Relaxed structures: W3MoSSe7

In W3MoSSe7, one Se atom in 28 (site 7 of 7) was replaced by Br or Sb. All runs used one cell of 48 atoms, in which the atoms and the lattice relaxed.

W3MoSSe7 (P3m1), relaxed in PBE+D3(BJ) (VASP):
{"group": "P3m1", "cell": {"a": 3.263, "c": 25.394}, "sites": [["Mo", "1c", "2/3", "1/3", 0.3725], ["S", "1c", "2/3", "1/3", 0.1894], ["Se", "1b", "1/3", "2/3", 0.3062], ["Se", "1b", "1/3", "2/3", 0.4386], ["Se", "1b", "1/3", "2/3", 0.8097], ["Se", "1b", "1/3", "2/3", 0.9431], ["Se", "1c", "2/3", "1/3", 0.0623], ["Se", "1c", "2/3", "1/3", 0.5574], ["Se", "1c", "2/3", "1/3", 0.6908], ["W", "1b", "1/3", "2/3", 0.1294], ["W", "1b", "1/3", "2/3", 0.6241], ["W", "1c", "2/3", "1/3", 0.8764]]}

Br substituting for Se (site 7 of 7) in W3MoSSe7 (P3m1), 1 in 28, relaxed in PBE+D3(BJ) (VASP):
{"group": "P3m1", "cell": {"a": 6.522, "c": 25.419}, "sites": [["Br", "1a", 0, 0, 0.4427], ["Mo", "1c", "2/3", "1/3", 0.3717], ["Mo", "3d", 0.1678, 0.3357, 0.3718], ["S", "1c", "2/3", "1/3", 0.1892], ["S", "3d", 0.1666, 0.3333, 0.1892], ["Se", "1a", 0, 0, 0.3058], ["Se", "1a", 0, 0, 0.8098], ["Se", "1a", 0, 0, 0.9432], ["Se", "1c", "2/3", "1/3", 0.0621], ["Se", "1c", "2/3", "1/3", 0.5577], ["Se", "1c", "2/3", "1/3", 0.6913], ["Se", "3d", 0, 0.5, 0.8098], ["Se", "3d", 0.0023, 0.5012, 0.3054], ["Se", "3d", 0.1666, 0.3332, 0.6911], ["Se", "3d", 0.1667, 0.3333, 0.0621], ["Se", "3d", 0.1669, 0.3338, 0.5578], ["Se", "3d", 0.5, 0, 0.9431], ["Se", "3d", 0.5005, 0.0011, 0.4383], ["W", "1a", 0, 0, 0.1292], ["W", "1a", 0, 0, 0.6244], ["W", "1c", "2/3", "1/3", 0.8765], ["W", "3d", 0.1666, 0.3333, 0.8765], ["W", "3d", 0.5, 0, 0.1292], ["W", "3d", 0.5003, 0.0006, 0.6245]]}

Sb substituting for Se (site 7 of 7) in W3MoSSe7 (P3m1), 1 in 28, spin-polarized, relaxed in PBE+D3(BJ) (VASP):
{"group": "P3m1", "cell": {"a": 6.527, "c": 25.512}, "sites": [["Mo", "1c", "2/3", "1/3", 0.3705], ["Mo", "3d", 0.1661, 0.3322, 0.3695], ["S", "1c", "2/3", "1/3", 0.1884], ["S", "3d", "1/6", 0.3333, 0.1884], ["Sb", "1a", 0, 0, 0.4487], ["Se", "1a", 0, 0, 0.3043], ["Se", "1a", 0, 0, 0.8105], ["Se", "1a", 0, 0, 0.9432], ["Se", "1c", "2/3", "1/3", 0.0619], ["Se", "1c", "2/3", "1/3", 0.5591], ["Se", "1c", "2/3", "1/3", 0.6923], ["Se", "3d", 0, 0.5, 0.8105], ["Se", "3d", 0.1664, 0.3328, 0.6921], ["Se", "3d", 0.1667, 0.3333, 0.0619], ["Se", "3d", 0.1674, 0.3348, 0.5594], ["Se", "3d", 0.5, 0, 0.9432], ["Se", "3d", 0.5003, 0.0006, 0.304], ["Se", "3d", 0.5003, 0.0006, 0.4361], ["W", "1a", 0, 0, 0.1287], ["W", "1a", 0, 0, 0.6255], ["W", "1c", "2/3", "1/3", 0.8769], ["W", "3d", 0.1667, 0.3333, 0.8769], ["W", "3d", 0.5, 0, 0.1287], ["W", "3d", 0.5003, 0.0005, 0.6259]]}
